Relaxed structures: Sr2TiNbO6

Hydrostatic pressure was applied to Sr2TiNbO6. The atoms and the lattice relaxed at each pressure.

Sr2TiNbO6 (P4/mmm), at 2 GPa, relaxed in PBE (Quantum ESPRESSO):
{"group": "P4/mmm", "cell": {"a": 3.988, "c": 7.965}, "sites": [["Nb", "1c", 0.5, 0.5, 0], ["O", "2e", 0, 0.5, 0.5], ["O", "2f", 0, 0.5, 0], ["O", "2h", 0.5, 0.5, 0.2518], ["Sr", "2g", 0, 0, 0.2655], ["Ti", "1d", 0.5, 0.5, 0.5]]}

Sr2TiNbO6 (P4/mmm), at 4 GPa, relaxed in PBE (Quantum ESPRESSO):
{"group": "P4/mmm", "cell": {"a": 3.973, "c": 7.935}, "sites": [["Nb", "1c", 0.5, 0.5, 0], ["O", "2e", 0, 0.5, 0.5], ["O", "2f", 0, 0.5, 0], ["O", "2h", 0.5, 0.5, 0.252], ["Sr", "2g", 0, 0, 0.2652], ["Ti", "1d", 0.5, 0.5, 0.5]]}

Sr2TiNbO6 (P4/mmm), at 8 GPa, relaxed in PBE (Quantum ESPRESSO):
{"group": "P4/mmm", "cell": {"a": 3.947, "c": 7.88}, "sites": [["Nb", "1c", 0.5, 0.5, 0], ["O", "2e", 0, 0.5, 0.5], ["O", "2f", 0, 0.5, 0], ["O", "2h", 0.5, 0.5, 0.2523], ["Sr", "2g", 0, 0, 0.2648], ["Ti", "1d", 0.5, 0.5, 0.5]]}
